Relaxed structures: HfMn6Ge6

One point defect at a time was put into HfMn6Ge6: Mn-on-Ge antisite (site 1 of 3); Ge vacancy (site 3 of 3). The perfect cell has 39 atoms. Its lattice was held, and the atoms relaxed.

HfMn6Ge6 (P6/mmm), spin-polarized, relaxed in r2SCAN:
{"group": "P6/mmm", "cell": {"a": 5.096, "c": 8.13}, "sites": [["Ge", "2c", "1/3", "2/3", 0], ["Ge", "2d", "1/3", "2/3", 0.5], ["Ge", "2e", 0, 0, 0.3371], ["Hf", "1a", 0, 0, 0], ["Mn", "6i", 0, 0.5, 0.25]]}

A neutral Mn-on-Ge antisite (site 1 of 3) in HfMn6Ge6 (P6/mmm), 39-atom cell, spin-polarized, relaxed in r2SCAN:
{"group": "P-62m", "cell": {"a": 8.827, "c": 8.13}, "sites": [["Ge", "1b", 0, 0, 0.5], ["Ge", "2c", "1/3", "2/3", 0], ["Ge", "2d", "1/3", "2/3", 0.5], ["Ge", "3f", 0, 0.684, 0], ["Ge", "3g", 0, 0.6644, 0.5], ["Ge", "6i", 0, 0.3337, 0.3382], ["Hf", "3f", 0, 0.3328, 0], ["Mn", "1a", 0, 0, 0], ["Mn", "6i", 0, 0.8338, 0.2573], ["Mn", "12l", 0.1666, 0.6656, 0.2486]]}

A neutral Mn-on-Ge antisite (site 1 of 3) in HfMn6Ge6 (P6/mmm), 39-atom cell, spin-polarized, relaxed in PBEsol (doubtful):
{"group": "P-62m", "cell": {"a": 8.722, "c": 7.997}, "sites": [["Ge", "1b", 0, 0, 0.5], ["Ge", "2c", "1/3", "2/3", 0], ["Ge", "2d", "1/3", "2/3", 0.5], ["Ge", "3f", 0, 0.6807, 0], ["Ge", "3g", 0, 0.6653, 0.5], ["Ge", "6i", 0, 0.333, 0.339], ["Hf", "3f", 0, 0.3355, 0], ["Mn", "1a", 0, 0, 0], ["Mn", "6i", 0, 0.8353, 0.2508], ["Mn", "12l", 0.1659, 0.6666, 0.2474]]}

A neutral Ge vacancy (site 3 of 3) in HfMn6Ge6 (P6/mmm), 39-atom cell, spin-polarized, relaxed in r2SCAN:
{"group": "P6mm", "cell": {"a": 8.827, "c": 8.13}, "sites": [["Ge", "1a", 0, 0, 0.714], ["Ge", "2b", "1/3", "2/3", 0.3349], ["Ge", "2b", "1/3", "2/3", 0.6586], ["Ge", "6d", 0, 0.3225, 0.4961], ["Ge", "6d", 0, 0.3378, 0.9984], ["Hf", "1a", 0, 0, 0.0596], ["Hf", "2b", "1/3", "2/3", 0.9964], ["Mn", "3c", 0, 0.5, 0.2503], ["Mn", "3c", 0, 0.5, 0.7409], ["Mn", "6e", 0.1662, 0.3323, 0.7506], ["Mn", "6e", 0.1676, 0.3352, 0.2439]]}

A neutral Ge vacancy (site 3 of 3) in HfMn6Ge6 (P6/mmm), 39-atom cell, spin-polarized, relaxed in PBEsol:
{"group": "P6mm", "cell": {"a": 8.722, "c": 7.997}, "sites": [["Ge", "1a", 0, 0, 0.7229], ["Ge", "2b", "1/3", "2/3", 0.3385], ["Ge", "2b", "1/3", "2/3", 0.6565], ["Ge", "6d", 0, 0.3216, 0.4933], ["Ge", "6d", 0, 0.3364, 0.9975], ["Hf", "1a", 0, 0, 0.0844], ["Hf", "2b", "1/3", "2/3", 0.997], ["Mn", "3c", 0, 0.5, 0.25], ["Mn", "3c", 0, 0.5, 0.7425], ["Mn", "6e", 0.1665, 0.333, 0.7494], ["Mn", "6e", 0.1691, 0.3382, 0.2416]]}
